Relaxed structures: InTe

Films of InTe with (101) faces were cut to different thicknesses. Each has the bulk's composition, and bare surfaces. The in-plane lattice was held at the bulk's, and all atoms relaxed.

The (101) surface of InTe (I4/mcm), 11.1 Å film, relaxed in PBE (VASP):
16
Lattice="7.0926 0 0 -1.8431 6.849 0 0 0 22.0712" pbc="T T F"
Te 4.45 3.963 6.201
In 0.286 4.803 6.997
Te 1.089 1.054 7.235
In 5.448 1.709 7.28
In 2.688 3.633 9.117
Te 4.365 0.219 9.374
In -1.743 6.754 9.686
Te -0.911 4.056 10.068
Te 1.191 1.166 12.003
In 0.18 5.317 12.385
Te 3.007 5.003 12.697
In 4.684 1.589 12.954
In 1.925 3.513 14.791
Te -0.808 4.167 14.836
In -0.006 0.419 15.074
Te 2.923 1.259 15.87
